Relaxed structures: YInScAlO6

In YInScAlO6, one Al atom in 4 was replaced by Si, Zn or Sn. All runs used one cell of 40 atoms, in which the atoms and the lattice relaxed.

YInScAlO6 (R3), relaxed in r2SCAN:
{"group": "R3", "cell": {"a": 5.346, "c": 13.857}, "sites": [["Al", "3a", 0, 0, 0.6504], ["In", "3a", 0, 0, 0.3619], ["O", "9b", 0.0001, 0.5997, 0.9148], ["O", "9b", 0.0314, 0.3962, 0.408], ["Sc", "3a", 0, 0, 0.1453], ["Y", "3a", 0, 0, 0.874]]}

Si substituting for Al in YInScAlO6 (R3), 1 in 4, spin-polarized, relaxed in r2SCAN:
{"group": "R3", "cell": {"a": 10.719, "c": 13.649}, "sites": [["Al", "9b", 0.001, 0.4999, 0.3503], ["In", "3a", 0, 0, 0.6341], ["In", "9b", 0.0011, 0.5003, 0.6307], ["O", "9b", 0.0018, 0.2041, 0.0862], ["O", "9b", 0.0141, 0.8128, 0.5936], ["O", "9b", 0.0144, 0.3108, 0.5922], ["O", "9b", 0.0235, 0.8771, 0.2636], ["O", "9b", 0.0334, 0.1668, 0.7533], ["O", "9b", 0.0366, 0.6683, 0.7553], ["O", "9b", 0.1559, 0.0331, 0.4167], ["O", "9b", 0.1822, 0.145, 0.9275], ["Sc", "3a", 0, 0, 0.8538], ["Sc", "9b", 0.0009, 0.5014, 0.8543], ["Si", "3a", 0, 0, 0.349], ["Y", "3a", 0, 0, 0.1194], ["Y", "9b", 0.0007, 0.5008, 0.1241]]}

Si substituting for Al in YInScAlO6 (R3), 1 in 4, spin-polarized, relaxed in PBEsol:
{"group": "R3", "cell": {"a": 10.703, "c": 13.59}, "sites": [["Al", "9b", 0.001, 0.4999, 0.3506], ["In", "3a", 0, 0, 0.6331], ["In", "9b", 0.0012, 0.5004, 0.6299], ["O", "9b", 0.002, 0.2036, 0.0867], ["O", "9b", 0.0142, 0.8124, 0.5933], ["O", "9b", 0.0145, 0.3106, 0.5919], ["O", "9b", 0.0236, 0.8772, 0.2632], ["O", "9b", 0.0328, 0.1666, 0.7539], ["O", "9b", 0.0361, 0.6681, 0.7559], ["O", "9b", 0.1564, 0.0328, 0.4174], ["O", "9b", 0.1822, 0.1448, 0.9272], ["Sc", "3a", 0, 0, 0.8534], ["Sc", "9b", 0.0009, 0.5015, 0.854], ["Si", "3a", 0, 0, 0.3492], ["Y", "3a", 0, 0, 0.1196], ["Y", "9b", 0.0007, 0.5008, 0.1243]]}

Zn substituting for Al in YInScAlO6 (R3), 1 in 4, spin-polarized, relaxed in r2SCAN:
{"group": "R3", "cell": {"a": 10.741, "c": 13.953}, "sites": [["Al", "9b", 0.0002, 0.5005, 0.3499], ["In", "3a", 0, 0, 0.6392], ["In", "9b", 0.0027, 0.5001, 0.6391], ["O", "9b", 0.0009, 0.6996, 0.0838], ["O", "9b", 0.0097, 0.8551, 0.2528], ["O", "9b", 0.0156, 0.8185, 0.5916], ["O", "9b", 0.0157, 0.3656, 0.2593], ["O", "9b", 0.035, 0.1666, 0.7523], ["O", "9b", 0.1351, 0.4671, 0.7516], ["O", "9b", 0.1773, 0.0327, 0.4197], ["O", "9b", 0.182, 0.1501, 0.9255], ["Sc", "3a", 0, 0, 0.8555], ["Sc", "9b", 0.166, 0.3342, 0.1883], ["Y", "3a", 0, 0, 0.1283], ["Y", "9b", 0.1675, 0.8308, 0.4613], ["Zn", "3a", 0, 0, 0.351]]}

Zn substituting for Al in YInScAlO6 (R3), 1 in 4, spin-polarized, relaxed in PBEsol:
{"group": "R3", "cell": {"a": 10.724, "c": 13.892}, "sites": [["Al", "9b", 0.0002, 0.5005, 0.35], ["In", "3a", 0, 0, 0.6388], ["In", "9b", 0.0026, 0.5, 0.6385], ["O", "9b", 0.0012, 0.6994, 0.0845], ["O", "9b", 0.0099, 0.8556, 0.2523], ["O", "9b", 0.0157, 0.8182, 0.5913], ["O", "9b", 0.0159, 0.3661, 0.2589], ["O", "9b", 0.0344, 0.1663, 0.753], ["O", "9b", 0.1352, 0.4676, 0.7523], ["O", "9b", 0.1776, 0.0323, 0.4199], ["O", "9b", 0.1821, 0.1499, 0.9252], ["Sc", "3a", 0, 0, 0.8554], ["Sc", "9b", 0.1659, 0.3342, 0.188], ["Y", "3a", 0, 0, 0.1286], ["Y", "9b", 0.1675, 0.8308, 0.4613], ["Zn", "3a", 0, 0, 0.3513]]}

Sn substituting for Al in YInScAlO6 (R3), 1 in 4, relaxed in r2SCAN:
{"group": "R3", "cell": {"a": 10.827, "c": 13.914}, "sites": [["Al", "9b", 0.0008, 0.5026, 0.3515], ["In", "3a", 0, 0, 0.6334], ["In", "9b", 0.0092, 0.5015, 0.6353], ["O", "9b", 0.0055, 0.7008, 0.0833], ["O", "9b", 0.0067, 0.856, 0.2515], ["O", "9b", 0.015, 0.3125, 0.594], ["O", "9b", 0.0152, 0.8102, 0.5919], ["O", "9b", 0.0419, 0.1686, 0.7554], ["O", "9b", 0.1343, 0.4656, 0.7526], ["O", "9b", 0.1752, 0.0262, 0.4198], ["O", "9b", 0.1785, 0.1419, 0.9292], ["Sc", "3a", 0, 0, 0.8539], ["Sc", "9b", 0.1664, 0.3334, 0.188], ["Sn", "3a", 0, 0, 0.3486], ["Y", "3a", 0, 0, 0.1156], ["Y", "9b", 0.1706, 0.8263, 0.4637]]}

Sn substituting for Al in YInScAlO6 (R3), 1 in 4, relaxed in PBEsol:
{"group": "R3", "cell": {"a": 10.81, "c": 13.86}, "sites": [["Al", "9b", 0.001, 0.5025, 0.3517], ["In", "3a", 0, 0, 0.6339], ["In", "9b", 0.0092, 0.5013, 0.6344], ["O", "9b", 0.0056, 0.6999, 0.0836], ["O", "9b", 0.0068, 0.8561, 0.2504], ["O", "9b", 0.015, 0.8114, 0.5915], ["O", "9b", 0.0151, 0.3116, 0.5938], ["O", "9b", 0.041, 0.1679, 0.756], ["O", "9b", 0.1344, 0.4659, 0.7534], ["O", "9b", 0.176, 0.0258, 0.4202], ["O", "9b", 0.179, 0.1415, 0.929], ["Sc", "3a", 0, 0, 0.8542], ["Sc", "9b", 0.1662, 0.3334, 0.1877], ["Sn", "3a", 0, 0, 0.3489], ["Y", "3a", 0, 0, 0.1161], ["Y", "9b", 0.1706, 0.8263, 0.4639]]}
